Crystal record: HfFeAl5 (P4/mmm)

The starting structure is a calculated one from the Alexandria database (agm002196424).

We optimised the atoms and lattice with plane-wave r2SCAN in VASP, keeping the symmetry. We then ran the hybrid HSE06 (VASP) on the result. For comparison we relaxed it with PBEsol (GPAW) and the machine-learned potential MACE-MPA-0.

Computing times, on virtual CPUs of a shared Intel Xeon server
Method | k-points | One run
r2SCAN (VASP) | 10×10×6 | not given
r2SCAN (GPAW) | 10×10×6 | 2.9 min on 4 CPUs
PBEsol (GPAW) | 10×10×6 | 2 min on 2 CPUs
rMS-RPBEl (VASP) | 10×10×6 | not given
rSCAN (VASP) | 10×10×6 | not given
HSE06 (VASP) | 8×8×6 | not given
MACE-MPA-0 | n/a | under 1 s on 1 CPU
PBEsol+DMFT (w2dynamics) | 8×8×6 | not given
One run is the wall time to compute the 7-atom cell from scratch, at fixed geometry with those k-points, plus any analysis of its bands, orbitals and charges, which differs between methods. HSE06 (VASP) takes its exact exchange from every second k-point along each axis. DMFT's k-points and times are for primitive cells, which can have fewer atoms, and one run covers its bands and all the iterations of its loop.

The properties listed below are for a state with no moment on Fe. HSE06 tends to make a metal's bands too wide and its moments too large, so a GGA is often nearer to measurement. The density of states is a broadened average over interpolated bands, and can be 20% or more from the value at the Fermi level itself. The k-mesh alone can make changes of about 3% in the density of states, so its trend here is hardly resolved. A review of the runs doubts the density of states, as the average over energy may be far from the value at the Fermi level itself, and can even change the other way. A review of the runs doubts the density of states, as the k-mesh, or the interpolation on it, may be too coarse.

data_HfFeAl5
_symmetry_space_group_name_H-M 'P4/mmm'
_symmetry_Int_Tables_number 123
_cell_length_a 4.081
_cell_length_b 4.081
_cell_length_c 6.65
_cell_angle_alpha 90
_cell_angle_beta 90
_cell_angle_gamma 90
loop_
_atom_site_label
_atom_site_fract_x
_atom_site_fract_y
_atom_site_fract_z
Al1 0.5 0.5 0
Al2 0 0.5 0.3079
Fe1 0 0 0.5
Hf1 0 0 0

Method | Formation energy (eV/atom) | Volume per atom (Å³) | Bulk modulus (GPa) | Density of states at E_F (states/eV per atom)
r2SCAN | −0.343 | 15.82 | n/a | 0.36
HSE06 | n/a | n/a | n/a | 0.28
PBEsol | −0.384 | 15.87 | n/a | 0.39
MACE-MPA-0 | −0.401 | 15.82 | 139 | n/a

It has no band gap in r2SCAN. It has none in HSE06 either. Dynamical mean-field theory (PBEsol+DMFT in w2dynamics; U = 6.6 eV and J = 0.82 eV on Fe d) describes the paramagnet at 600 K. Such results depend on U and J. The paramagnet is a Fermi liquid. It has a mass enhancement of 1.2 and no large unscreened d moment.

At 0 K, MACE-MPA-0 finds no imaginary vibration in a supercell of 56 atoms.